Relaxed structures: Cd2Hg2ZnS5

In Cd2Hg2ZnS5, a fraction x of the S atoms was replaced by Se. Every composition used one cell of 10 atoms with 5 of these sites, and the atoms and the lattice relaxed.

Cd2Hg2ZnS5 (Cm), relaxed in PBEsol (VASP):
{"group": "Cm", "cell": {"a": 13.484, "b": 4.058, "c": 9.979, "beta": 119.22}, "sites": [["Cd", "2a", 0.1044, 0.5, 0.4117], ["Cd", "2a", 0.494, 0.5, 0.9965], ["Hg", "2a", 0.2961, 0.5, 0.1881], ["Hg", "2a", 0.4075, 0, 0.6062], ["S", "2a", 0.0037, 0, 0.2551], ["S", "2a", 0.1146, 0.5, 0.6716], ["S", "2a", 0.1917, 0, 0.0274], ["S", "2a", 0.3026, 0.5, 0.4467], ["S", "2a", 0.386, 0, 0.847], ["Zn", "2a", 0.1993, 0, 0.7997]]}

Cd2Hg2ZnSe2S3 (Cm), relaxed in PBEsol (VASP):
{"group": "Cm", "cell": {"a": 13.732, "b": 4.124, "c": 10.18, "beta": 119.41}, "sites": [["Cd", "2a", 0.0984, 0.5, 0.4074], ["Cd", "2a", 0.4879, 0.5, 0.9979], ["Hg", "2a", 0.2989, 0.5, 0.1899], ["Hg", "2a", 0.4165, 0, 0.6205], ["S", "2a", 0.0033, 0, 0.2551], ["S", "2a", 0.1162, 0.5, 0.6675], ["S", "2a", 0.3867, 0, 0.85], ["Se", "2a", 0.1881, 0, 0.0211], ["Se", "2a", 0.3041, 0.5, 0.452], ["Zn", "2a", 0.1999, 0, 0.7887]]}

Cd2Hg2ZnSe2S3 (Cm), relaxed in r2SCAN (VASP):
{"group": "Cm", "cell": {"a": 13.837, "b": 4.151, "c": 10.262, "beta": 119.38}, "sites": [["Cd", "2a", 0.0122, 0, 0.002], ["Cd", "2a", 0.4014, 0, 0.5926], ["Hg", "2a", 0.0829, 0.5, 0.3791], ["Hg", "2a", 0.2018, 0, 0.8102], ["S", "2a", 0.1139, 0.5, 0.1501], ["S", "2a", 0.3831, 0, 0.3322], ["S", "2a", 0.4968, 0.5, 0.7449], ["Se", "2a", 0.1957, 0, 0.5478], ["Se", "2a", 0.3123, 0.5, 0.9798], ["Zn", "2a", 0.2999, 0.5, 0.2112]]}

Cd2Hg2ZnSe3S2 (Cm), relaxed in PBEsol (VASP):
{"group": "Cm", "cell": {"a": 13.894, "b": 4.156, "c": 10.264, "beta": 119.52}, "sites": [["Cd", "2a", 0.1007, 0.5, 0.4103], ["Cd", "2a", 0.4955, 0.5, 0.0093], ["Hg", "2a", 0.3018, 0.5, 0.1879], ["Hg", "2a", 0.4131, 0, 0.6105], ["S", "2a", 0.0057, 0, 0.2613], ["S", "2a", 0.1129, 0.5, 0.6656], ["Se", "2a", 0.1906, 0, 0.0239], ["Se", "2a", 0.3019, 0.5, 0.4457], ["Se", "2a", 0.386, 0, 0.849], ["Zn", "2a", 0.1919, 0, 0.7864]]}

Cd2Hg2ZnSe3S2 (Cm), relaxed in r2SCAN (VASP):
{"group": "Cm", "cell": {"a": 14.007, "b": 4.184, "c": 10.344, "beta": 119.55}, "sites": [["Cd", "2a", 0.005, 0, 0.9913], ["Cd", "2a", 0.399, 0, 0.5893], ["Hg", "2a", 0.0865, 0.5, 0.3894], ["Hg", "2a", 0.1984, 0, 0.8124], ["S", "2a", 0.3865, 0, 0.3338], ["S", "2a", 0.4943, 0.5, 0.7389], ["Se", "2a", 0.1146, 0.5, 0.1514], ["Se", "2a", 0.198, 0, 0.5544], ["Se", "2a", 0.3099, 0.5, 0.9767], ["Zn", "2a", 0.3077, 0.5, 0.2126]]}

Cd2Hg2ZnSe4S (Cm), relaxed in PBEsol (VASP):
{"group": "Cm", "cell": {"a": 14.0, "b": 4.195, "c": 10.351, "beta": 119.42}, "sites": [["Cd", "2a", 0.1071, 0.5, 0.4217], ["Cd", "2a", 0.4923, 0.5, 0.9984], ["Hg", "2a", 0.295, 0.5, 0.1866], ["Hg", "2a", 0.4146, 0, 0.6076], ["S", "2a", 0.115, 0.5, 0.6716], ["Se", "2a", 0.005, 0, 0.26], ["Se", "2a", 0.1891, 0, 0.0231], ["Se", "2a", 0.3042, 0.5, 0.4483], ["Se", "2a", 0.3842, 0, 0.843], ["Zn", "2a", 0.1934, 0, 0.7896]]}

Cd2Hg2ZnSe4S (Cm), relaxed in r2SCAN (VASP):
{"group": "Cm", "cell": {"a": 14.107, "b": 4.223, "c": 10.428, "beta": 119.41}, "sites": [["Cd", "2a", 0.1073, 0.5, 0.4217], ["Cd", "2a", 0.4918, 0.5, 0.9982], ["Hg", "2a", 0.2949, 0.5, 0.1862], ["Hg", "2a", 0.415, 0, 0.6077], ["S", "2a", 0.1156, 0.5, 0.6721], ["Se", "2a", 0.0051, 0, 0.2601], ["Se", "2a", 0.1886, 0, 0.0224], ["Se", "2a", 0.3044, 0.5, 0.4483], ["Se", "2a", 0.3837, 0, 0.8429], ["Zn", "2a", 0.1937, 0, 0.7904]]}

Cd2Hg2ZnSe5 (Cm), relaxed in HSE06 (VASP):
{"group": "Cm", "cell": {"a": 14.22, "b": 4.284, "c": 10.52, "beta": 119.28}, "sites": [["Cd", "2a", 0.0054, 0, 0.0036], ["Cd", "2a", 0.3964, 0, 0.5896], ["Hg", "2a", 0.0942, 0.5, 0.3959], ["Hg", "2a", 0.2029, 0, 0.8102], ["Se", "2a", 0.1122, 0.5, 0.1533], ["Se", "2a", 0.1977, 0, 0.5529], ["Se", "2a", 0.3064, 0.5, 0.9685], ["Se", "2a", 0.3876, 0, 0.3308], ["Se", "2a", 0.4968, 0.5, 0.7457], ["Zn", "2a", 0.3005, 0.5, 0.1996]]}

Cd2Hg2ZnSe5 (Cm), relaxed in PBEsol (VASP):
{"group": "Cm", "cell": {"a": 14.099, "b": 4.248, "c": 10.432, "beta": 119.27}, "sites": [["Cd", "2a", 0.104, 0.5, 0.4112], ["Cd", "2a", 0.4945, 0.5, 0.9968], ["Hg", "2a", 0.2966, 0.5, 0.1888], ["Hg", "2a", 0.4064, 0, 0.6049], ["Se", "2a", 0.0037, 0, 0.2549], ["Se", "2a", 0.1134, 0.5, 0.6702], ["Se", "2a", 0.1926, 0, 0.0295], ["Se", "2a", 0.3022, 0.5, 0.4467], ["Se", "2a", 0.3873, 0, 0.8472], ["Zn", "2a", 0.1994, 0, 0.7998]]}
